Relaxed structures: Be2Cl3I

One point defect at a time was put into Be2Cl3I: Be vacancy; Cl vacancy (site 1 of 3); I-on-Cl antisite (site 2 of 3). The perfect cell has 36 atoms. Its lattice was held, and the atoms relaxed.

Be2Cl3I (Cm), relaxed in rVV10 (our DFT code):
{"group": "Cm", "cell": {"a": 11.589, "b": 5.417, "c": 5.421, "beta": 115.17}, "sites": [["Be", "4b", 0.0005, 0.2417, 0.0018], ["Cl", "2a", 0.1048, 0.5, 0.2807], ["Cl", "2a", 0.107, 0, 0.8972], ["Cl", "2a", 0.4038, 0.5, 0.1335], ["I", "2a", 0.3623, 0, 0.6225]]}

A neutral Be vacancy in Be2Cl3I (Cm), 36-atom cell, relaxed in HSE06+D3 (VASP) (doubtful: the result may have an error that comes from the set-up or the analysis):
35
Lattice="3.5357 -8.0561 5.2505 -3.5357 -8.0561 -5.2505 5.0011 0 -10.3293" pbc="T T T"
Cl 0.343 -7.818 -11.012
Be 4.988 -14.932 -10.21
Be 4.96 -6.782 -10.182
Be 4.938 -12.158 -10.068
Be 4.919 -9.556 -10.04
Cl 3.582 -5.391 -9.716
Cl 3.502 -10.873 -9.477
I 5.976 -2.802 -8.563
I 5.779 -13.62 -8.356
I 5.758 -8.092 -8.329
Cl 1.941 -7.791 -7.076
Cl 2.143 -2.536 -6.695
Cl 1.982 -13.112 -6.497
Be 2.265 -6.332 -6.01
Cl -2.144 -8.091 -5.933
Cl 3.929 -5.274 -5.833
Cl 4.497 -10.985 -5.626
Be 2.527 -3.906 -5.258
Be 2.478 -1.121 -5.295
Be 2.384 -14.62 -5.203
Be 2.949 -11.909 -5.159
Cl 0.983 -5.216 -4.997
Cl 1.364 -10.329 -4.624
Cl 7.122 -8.248 -4.472
I 2.546 -8.729 -3.433
I 3.063 -2.525 -3.396
I 2.911 -13.359 -3.23
Cl -0.45 -2.797 -1.361
Cl -0.677 -13.491 -1.129
Cl -0.726 -8.223 -1.09
Cl 1.372 -5.581 -0.696
Cl 1.319 -10.844 -0.41
Be 0.07 -4.187 -0.004
Be 0.081 -1.411 -0.001
Cl 4.438 -7.935 0.258

A neutral Be vacancy in Be2Cl3I (Cm), 36-atom cell, relaxed in rVV10 (our DFT code) (doubtful: the result may have an error that comes from the set-up or the analysis):
35
Lattice="3.4068 -8.1252 4.9641 -3.4068 -8.1252 -4.9641 4.7735 0 -9.7351" pbc="T T T"
Cl 0.365 -7.902 -10.473
Be 4.732 -15.052 -9.621
Be 4.745 -6.835 -9.608
Be 4.68 -12.255 -9.514
Be 4.685 -9.632 -9.492
Cl 3.353 -5.438 -9.108
Cl 3.233 -10.945 -8.948
I 5.771 -2.821 -7.962
I 5.532 -13.707 -7.766
I 5.537 -8.178 -7.745
Cl 1.827 -7.879 -6.684
Cl 2.074 -2.675 -6.388
Cl 1.844 -13.184 -6.287
Cl -2.022 -8.146 -5.653
Be 2.189 -6.475 -5.532
Cl 3.87 -5.399 -5.36
Cl 4.351 -11.036 -5.341
Be 2.368 -1.162 -5.063
Be 2.252 -14.733 -5.018
Be 2.774 -11.953 -4.896
Be 2.446 -3.992 -4.861
Cl 0.889 -5.303 -4.555
Cl 1.248 -10.321 -4.274
Cl 6.733 -8.323 -4.151
I 2.628 -8.749 -3.075
I 2.944 -2.477 -3.059
I 2.736 -13.49 -2.991
Cl -0.47 -2.816 -1.377
Cl -0.721 -13.618 -1.159
Cl -0.716 -8.272 -1.145
Cl 1.396 -5.614 -0.717
Cl 1.323 -10.948 -0.446
Be 0.07 -4.22 -0.019
Be 0.067 -1.418 -0.009
Cl 4.15 -8.015 0.057

A neutral Be vacancy in Be2Cl3I (Cm), 36-atom cell, relaxed in r2SCAN+D3(BJ) (our DFT code) (doubtful: the result may have an error that comes from the set-up or the analysis):
35
Lattice="3.4507 -8.0566 5.0351 -3.4507 -8.0566 -5.0351 4.8578 0 -9.8899" pbc="T T T"
Cl 0.371 -7.838 -10.589
Be 4.818 -14.925 -9.777
Be 4.816 -6.778 -9.76
Be 4.773 -12.151 -9.655
Be 4.769 -9.549 -9.63
Cl 3.428 -5.394 -9.272
Cl 3.337 -10.857 -9.069
I 5.827 -2.797 -8.128
I 5.625 -13.603 -7.93
I 5.624 -8.095 -7.91
Cl 1.887 -7.821 -6.798
Cl 2.095 -2.606 -6.46
Cl 1.922 -13.093 -6.322
Cl -2.084 -8.083 -5.732
Be 2.225 -6.391 -5.687
Cl 3.893 -5.323 -5.51
Cl 4.42 -10.953 -5.404
Be 2.411 -1.143 -5.099
Be 2.319 -14.62 -5.037
Be 2.862 -11.881 -4.955
Be 2.476 -3.942 -4.977
Cl 0.933 -5.253 -4.689
Cl 1.312 -10.272 -4.374
Cl 6.865 -8.245 -4.238
I 2.593 -8.679 -3.215
I 2.983 -2.496 -3.147
I 2.819 -13.365 -3.043
Cl -0.482 -2.792 -1.372
Cl -0.715 -13.493 -1.144
Cl -0.729 -8.211 -1.122
Cl 1.368 -5.568 -0.719
Cl 1.31 -10.848 -0.446
Be 0.054 -4.182 -0.017
Be 0.055 -1.406 -0.009
Cl 4.27 -7.939 0.156

A neutral Cl vacancy (site 1 of 3) in Be2Cl3I (Cm), 36-atom cell, spin-polarized, relaxed in HSE06+D3 (VASP):
35
Lattice="3.5357 -8.0561 5.2505 -3.5357 -8.0561 -5.2505 5.0011 0 -10.3293" pbc="T T T"
Cl 0.288 -8.056 -11.027
Be 4.959 -12.153 -10.329
Be 4.959 -3.959 -10.329
Cl 3.51 -10.802 -9.916
Cl 3.51 -5.31 -9.916
I 5.553 -13.627 -8.493
I 5.635 -8.056 -8.466
I 5.553 -2.485 -8.493
Cl 1.855 -13.432 -6.464
Cl 1.991 -8.056 -6.547
Cl 1.855 -2.68 -6.464
Cl -1.818 -8.056 -5.99
Cl 3.884 -10.791 -5.86
Cl 3.884 -5.321 -5.86
Be 2.539 -9.443 -5.189
Be 2.539 -6.669 -5.189
Be 2.428 -14.813 -5.109
Be 2.462 -12.035 -5.144
Be 2.462 -4.077 -5.144
Be 2.428 -1.299 -5.109
Cl 1.045 -10.688 -4.636
Cl 1.045 -5.424 -4.636
I 3.374 -8.056 -3.398
I 3.2 -13.409 -3.305
I 3.2 -2.703 -3.305
Cl -0.513 -13.57 -1.383
Cl -0.427 -8.056 -1.354
Cl -0.513 -2.542 -1.383
Cl 1.413 -10.845 -0.544
Cl 1.413 -5.268 -0.544
Be 0.191 -14.971 -0.117
Be 0.191 -1.141 -0.117
Be 0.009 -9.493 0.014
Be 0.009 -6.619 0.014
Cl 4.506 -8.056 0.658

A neutral Cl vacancy (site 1 of 3) in Be2Cl3I (Cm), 36-atom cell, spin-polarized, relaxed in rVV10 (our DFT code):
35
Lattice="3.4068 -8.1252 4.9641 -3.4068 -8.1252 -4.9641 4.7735 0 -9.7351" pbc="T T T"
Cl 0.323 -8.125 -10.461
Be 4.726 -12.249 -9.746
Be 4.726 -4.001 -9.746
Cl 3.273 -10.884 -9.302
Cl 3.273 -5.367 -9.302
I 5.331 -13.741 -7.892
I 5.331 -2.51 -7.892
I 5.421 -8.125 -7.84
Cl 1.866 -8.125 -6.259
Cl 1.736 -13.535 -6.189
Cl 1.736 -2.715 -6.189
Cl -1.734 -8.125 -5.706
Cl 3.799 -10.886 -5.562
Cl 3.799 -5.364 -5.562
Be 2.438 -9.524 -4.895
Be 2.438 -6.726 -4.895
Be 2.316 -14.938 -4.832
Be 2.354 -12.137 -4.849
Be 2.354 -4.114 -4.849
Be 2.316 -1.312 -4.832
Cl 0.931 -10.775 -4.32
Cl 0.931 -5.476 -4.32
I 3.297 -8.125 -3.089
I 3.087 -13.533 -2.992
I 3.087 -2.717 -2.992
Cl -0.559 -13.664 -1.404
Cl -0.429 -8.125 -1.365
Cl -0.559 -2.586 -1.404
Cl 1.434 -10.933 -0.547
Cl 1.434 -5.318 -0.547
Be 0.134 -15.097 -0.126
Be 0.134 -1.154 -0.126
Be 0.016 -9.571 0.017
Be 0.016 -6.679 0.017
Cl 4.249 -8.125 0.642

A neutral Cl vacancy (site 1 of 3) in Be2Cl3I (Cm), 36-atom cell, spin-polarized, relaxed in r2SCAN+D3(BJ) (our DFT code):
35
Lattice="3.4507 -8.0566 5.0351 -3.4507 -8.0566 -5.0351 4.8578 0 -9.8899" pbc="T T T"
Cl 0.308 -8.057 -10.598
Be 4.816 -12.149 -9.897
Be 4.816 -3.964 -9.897
Cl 3.364 -10.798 -9.466
Cl 3.364 -5.315 -9.466
I 5.411 -13.627 -8.055
I 5.411 -2.486 -8.055
I 5.494 -8.057 -8.009
Cl 1.778 -13.427 -6.253
Cl 1.911 -8.057 -6.333
Cl 1.778 -2.686 -6.253
Cl -1.754 -8.057 -5.778
Cl 3.824 -10.794 -5.641
Cl 3.824 -5.319 -5.641
Be 2.473 -9.443 -4.972
Be 2.473 -6.67 -4.972
Be 2.356 -14.812 -4.897
Be 2.393 -12.035 -4.925
Be 2.393 -4.078 -4.925
Be 2.356 -1.301 -4.897
Cl 0.973 -10.685 -4.407
Cl 0.973 -5.428 -4.407
I 3.32 -8.057 -3.176
I 3.129 -13.413 -3.079
I 3.129 -2.7 -3.079
Cl -0.532 -13.554 -1.399
Cl -0.43 -8.057 -1.358
Cl -0.532 -2.559 -1.399
Cl 1.426 -10.839 -0.542
Cl 1.426 -5.274 -0.542
Be 0.161 -14.97 -0.126
Be 0.161 -1.143 -0.126
Be 0.013 -9.491 0.018
Be 0.013 -6.623 0.018
Cl 4.341 -8.057 0.65

A neutral I-on-Cl antisite (site 2 of 3) in Be2Cl3I (Cm), 36-atom cell, relaxed in HSE06+D3 (VASP):
36
Lattice="3.5357 -8.0561 5.2505 -3.5357 -8.0561 -5.2505 5.0011 0 -10.3293" pbc="T T T"
Cl 0.318 -8.056 -11.04
Be 4.989 -12.095 -10.344
Be 4.989 -4.018 -10.344
Cl 3.514 -10.788 -9.93
Cl 3.514 -5.324 -9.93
I 5.606 -8.056 -8.571
I 5.536 -13.482 -8.469
I 5.536 -2.63 -8.469
Cl 1.985 -8.056 -6.462
Cl 1.899 -13.419 -6.44
Cl 1.899 -2.693 -6.44
Cl -2.115 -8.056 -5.857
Cl 3.917 -10.771 -5.794
Cl 3.917 -5.341 -5.794
Be 2.468 -14.816 -5.101
Be 2.506 -12.04 -5.1
Be 2.555 -9.444 -5.114
Be 2.555 -6.668 -5.114
Be 2.506 -4.072 -5.1
Be 2.468 -1.296 -5.101
Cl 6.995 -8.056 -4.77
Cl 1.075 -10.714 -4.578
Cl 1.075 -5.398 -4.578
I 3.25 -13.439 -3.28
I 3.376 -8.056 -3.32
I 3.25 -2.673 -3.28
I -0.518 -8.056 -1.845
Cl -0.48 -13.434 -1.446
Cl -0.48 -2.678 -1.446
Cl 1.488 -10.843 -0.517
Cl 1.488 -5.269 -0.517
Be -0.037 -14.825 -0.06
Be -0.037 -1.287 -0.06
Be 0.029 -9.536 -0.048
Be 0.029 -6.576 -0.048
Cl 4.543 -8.056 0.665

A neutral I-on-Cl antisite (site 2 of 3) in Be2Cl3I (Cm), 36-atom cell, relaxed in rVV10 (our DFT code):
36
Lattice="3.4068 -8.1252 4.9641 -3.4068 -8.1252 -4.9641 4.7735 0 -9.7351" pbc="T T T"
Cl 0.351 -8.125 -10.468
Cl 3.277 -10.873 -9.322
Cl 3.277 -5.378 -9.322
I 5.321 -13.563 -7.874
I 5.389 -8.125 -7.94
I 5.321 -2.687 -7.874
Cl 1.776 -13.533 -6.167
Cl 1.84 -8.125 -6.177
Cl 1.776 -2.718 -6.167
Cl -1.959 -8.125 -5.581
Cl 3.818 -10.858 -5.503
Cl 3.818 -5.392 -5.503
Be 2.354 -14.943 -4.817
Be 2.39 -12.144 -4.813
Be 2.432 -9.525 -4.823
Be 2.432 -6.726 -4.823
Be 2.39 -4.106 -4.813
Be 2.354 -1.307 -4.817
Cl 6.659 -8.125 -4.42
Cl 0.943 -10.812 -4.279
Cl 0.943 -5.438 -4.279
I 3.135 -13.557 -2.967
I 3.262 -8.125 -3.006
I 3.135 -2.694 -2.967
I -0.536 -8.125 -1.843
Cl -0.509 -13.551 -1.468
Cl -0.509 -2.7 -1.468
Cl 1.507 -10.929 -0.532
Cl 1.507 -5.322 -0.532
Be -0.023 -14.945 -0.067
Be -0.023 -1.305 -0.067
Be -0.017 -12.187 -0.038
Be 0.038 -9.614 -0.037
Be 0.038 -6.636 -0.037
Be -0.017 -4.063 -0.038
Cl 4.287 -8.125 0.672

A neutral I-on-Cl antisite (site 2 of 3) in Be2Cl3I (Cm), 36-atom cell, relaxed in r2SCAN+D3(BJ) (our DFT code):
36
Lattice="3.4507 -8.0566 5.0351 -3.4507 -8.0566 -5.0351 4.8578 0 -9.8899" pbc="T T T"
Cl 0.339 -8.057 -10.617
Cl 3.368 -10.779 -9.493
Cl 3.368 -5.334 -9.493
I 5.468 -8.057 -8.114
I 5.393 -13.455 -8.033
I 5.393 -2.658 -8.033
Cl 1.822 -13.418 -6.233
Cl 1.888 -8.057 -6.242
Cl 1.822 -2.696 -6.233
Cl 3.849 -10.766 -5.575
Cl -2.013 -8.057 -5.636
Cl 3.849 -5.347 -5.575
Be 2.397 -14.816 -4.891
Be 2.432 -12.042 -4.884
Be 2.474 -9.444 -4.892
Be 2.474 -6.669 -4.892
Be 2.432 -4.071 -4.884
Be 2.397 -1.297 -4.891
Cl 6.781 -8.057 -4.521
Cl 0.993 -10.721 -4.353
Cl 0.993 -5.392 -4.353
I 3.177 -13.444 -3.056
I 3.302 -8.057 -3.09
I 3.177 -2.67 -3.056
I -0.519 -8.057 -1.848
Cl -0.493 -13.437 -1.459
Cl -0.493 -2.676 -1.459
Cl 1.501 -10.838 -0.527
Cl 1.501 -5.275 -0.527
Be -0.027 -14.821 -0.06
Be -0.027 -1.293 -0.06
Be -0.014 -12.087 -0.032
Be 0.038 -9.53 -0.047
Be 0.038 -6.583 -0.047
Be -0.014 -4.027 -0.032
Cl 4.381 -8.057 0.665
